Orthorhombic TlZn3 from first principles

This crystal was modelled from Tl (P63/mmc) by replacing 75% of the Tl by Zn in an ordered pattern.

How was it computed?
The geometry is from PBEsol (VASP, 450 eV cutoff) under symmetry constraints. Values from the machine-learned potential PET-MAD-S 1.6 follow a separate relaxation.

Computing times, on virtual CPUs of a shared server
Method | k-points | One run
PBEsol (VASP) | 15×15×15 | 2.6 min on 2 CPUs
PET-MAD-S 1.6 | n/a | under 1 s on 1 CPU
One run is the wall time to compute the 4-atom cell from scratch, at fixed geometry with those k-points, plus any analysis of its bands, orbitals and charges, which differs between methods.

A machine-learned potential finds that this structure, once disturbed, distorts and gains at least 92 meV per atom. The density of states is a broadened average over interpolated bands, and can be 20% or more from the value at the Fermi level itself. The k-mesh alone changes the proportions of a cell here by 10.0%, so axial ratios and single lattice constants are uncertain by about that much.

Where are the atoms?
Orthorhombic, Immm (No. 71), with a = 2.865 Å, b = 5.277 Å, c = 9.801 Å
Zn 4i (0, 0, 0.223), 2b (1/2, 0, 0)
Tl 2d (0, 1/2, 0)

What is known of its stability?
At 0 K, PBEsol finds no imaginary vibration at the zone centre, though PET-MAD-S 1.6 finds it unstable, with imaginary vibration at the zone centre (down to 34i cm⁻¹). In PBEsol it is unstable against its elements.

What does the calculation predict?
Property | PBEsol | PET-MAD-S 1.6
Formation energy (eV/atom) | 0.232 | 0.226
Volume per atom (Å³) | 18.52 | 18.92
Density of states within 0.4 eV of E_F (states/eV per atom) | 0.33 | n/a

It has no band gap in PBEsol, and the states at the Fermi level are mainly Zn s and Zn p.